Relaxed structures: BaCoF4

One point defect at a time was put into BaCoF4: F vacancy (site 1 of 4); F vacancy (site 3 of 4); Cu interstitial. The perfect cell has 24 atoms. Its lattice was held, and the atoms relaxed.

BaCoF4 (Cmc21), spin-polarized, relaxed in PBE (VASP):
{"group": "Cmc2_1", "cell": {"a": 4.208, "b": 14.822, "c": 5.978}, "sites": [["Ba", "4a", 0, 0.1476, 0.5454], ["Co", "4a", 0, 0.4139, 0.4979], ["F", "4a", 0, 0.076, 0.9812], ["F", "4a", 0, 0.3, 0.3079], ["F", "4a", 0, 0.3388, 0.7776], ["F", "4a", 0, 0.4685, 0.1723]]}
